Relaxed structures: Sn4Bi2Se7

The amount of Sb in Sn4Bi2Se7 was varied, by putting it in place of one Sn atom (site 2 of 2) in cells of 26 and 13 atoms. In each cell the atoms and the lattice relaxed.

Sn4Bi2Se7 (C2/m), relaxed in PBE (GPAW):
{"group": "C2/m", "cell": {"a": 13.612, "b": 6.007, "c": 9.541, "beta": 99.21}, "sites": [["Bi", "4i", 0.2108, 0.5, 0.6456], ["Se", "2d", 0, 0.5, 0.5], ["Se", "4i", 0.0812, 0, 0.2109], ["Se", "4i", 0.1475, 0.5, 0.9294], ["Se", "4i", 0.2202, 0, 0.6325], ["Sn", "4i", 0.0737, 0.5, 0.2344], ["Sn", "4i", 0.1426, 0, 0.9423]]}

Sb substituting for Sn (site 2 of 2) in Sn4Bi2Se7 (C2/m), 12.5% Sb, relaxed in PBE (GPAW):
26
Lattice="6.817 -3.0364 0.0046 5.2884 3.0112 9.4272 -1.5065 -6.0479 9.4264" pbc="T T T"
Se 0.799 -0.004 1.997
Bi 3.345 0.005 3.341
Se 3.263 -3.043 3.474
Se 6.08 -6.031 4.727
Se 6.079 -0.071 4.753
Bi 1.847 -3.032 5.965
Se 2.069 -0.002 5.974
Sn 4.641 -6.121 7.204
Sn 4.626 0.022 7.218
Se 4.49 -3.03 7.567
Se 0.69 -3.014 8.824
Se 7.451 -0.002 8.778
Sn 0.489 -6.079 8.858
Sn 7.327 -3.014 8.878
Sb 3.197 -3.099 9.898
Sn 10.062 -0.048 9.965
Se 3.221 -5.943 10.097
Se 10.019 -2.999 10.108
Se 6.079 -3.032 11.416
Sn 5.944 -0.024 11.62
Sn 5.962 -6.068 11.652
Bi 8.65 -3.059 12.743
Se 8.577 -6.074 12.876
Se 7.4 -3.048 15.423
Bi 7.148 -6.079 15.453
Se 9.848 -6.064 16.923

Sb substituting for Sn (site 2 of 2) in Sn4Bi2Se7 (C2/m), 25% Sb, relaxed in PBE (GPAW):
13
Lattice="0 -6.0863 0 -6.7862 3.0431 -0.004 1.5114 0 -9.38" pbc="T T T"
Sb -0.536 0 -8.879
Se -0.577 -3.043 -8.742
Se -4.534 -3.043 -7.414
Sn -4.626 0 -7.206
Bi -1.923 -3.043 -6.061
Se -2.012 0 -5.952
Se -6.033 0 -4.672
Se -3.187 -3.043 -3.444
Bi -3.438 0 -3.436
Sn -0.676 -3.043 -2.173
Se -0.8 0 -1.865
Se -4.584 0 -0.613
Sn -4.753 -3.043 -0.54
